YNiP2 (I-4m2)

The starting structure is a calculated one from the Alexandria database (agm003632646).

How was it computed?
Structure relaxed by r2SCAN in our DFT code. Also run on that structure: the hybrid HSE06 (our DFT code). Relaxed separately: PBEsol (our DFT code) and the machine-learned potential MACE-MPA-0.

Computing times, on virtual CPUs of a shared Intel Xeon server
Method | k-points | One run
r2SCAN (our DFT code) | 9×9×9 | 57 s on 1 CPU
r2SCAN (VASP) | 9×9×9 | not given
PBEsol (our DFT code) | 9×9×9 | 40 s on 1 CPU
OFR2 (VASP) | 9×9×9 | not given
r2SCAN+rVV10 (our DFT code) | 9×9×9 | 84 s on 1 CPU
HSE06 (our DFT code) | 9×9×9 | 56 s on 4 CPUs
MACE-MPA-0 | n/a | under 1 s on 1 CPU
PBEsol+DMFT (w2dynamics) | 10×10×10 | not given
One run is the wall time to compute the 4-atom cell from scratch, at fixed geometry with those k-points, plus any analysis of its bands, orbitals and charges, which differs between methods. DMFT's k-points and times are for primitive cells, which can have fewer atoms, and one run covers its bands and all the iterations of its loop.

The properties listed below are for a state with no moment on Ni. The formation energy's elemental references include orthorhombic P. HSE06 tends to make a metal's bands too wide and its moments too large, so a GGA is often nearer to measurement. The density of states is a broadened average over interpolated bands, and can be 20% or more from the value at the Fermi level itself.

Where are the atoms?
The crystal is tetragonal (I-4m2). Its primitive cell in POSCAR format:
YNiP2
1.0
-3.8113 0 0
0 3.8113 0
-1.9056 -1.9056 -4.5636
P Ni Y
2 1 1
Direct
0.3746 0.6254 0.2508
0.6254 0.3746 0.7492
0.75 0.75 0.5
0 0 0

What does the calculation predict?
Formation energy (eV/atom): r2SCAN gives −1.162, PBEsol gives −1.140, MACE-MPA-0 gives −1.039
Volume per atom (Å³): r2SCAN gives 16.57, PBEsol gives 16.15, MACE-MPA-0 gives 16.91
Bulk modulus (GPa): PBEsol gives 134, MACE-MPA-0 gives 115
Density of states at E_F (states/eV per atom): r2SCAN gives 0.31, HSE06 gives 0.25, PBEsol gives 0.31
Shear modulus (GPa): PBEsol gives 87, MACE-MPA-0 gives 69
Debye temperature from elasticity (K): PBEsol gives 524, MACE-MPA-0 gives 471
Highest phonon at Γ (cm⁻¹): PBEsol gives 391, MACE-MPA-0 gives 375

It has no band gap in r2SCAN, and the states at the Fermi level are mainly P p, Ni d and Y d. It has none in HSE06 either. Dynamical mean-field theory (PBEsol+DMFT in w2dynamics; U = 8.5 eV and J = 0.93 eV on Ni d; a static U of 2 eV on P p) describes the paramagnet at 600 K. Such results depend on U and J, and some true Mott insulators stay metals. The paramagnet is a Fermi liquid. It has a mass enhancement of 1.1 and no large unscreened d moment.

What is known of its stability?
At 0 K, PBEsol finds no imaginary vibration at the zone centre.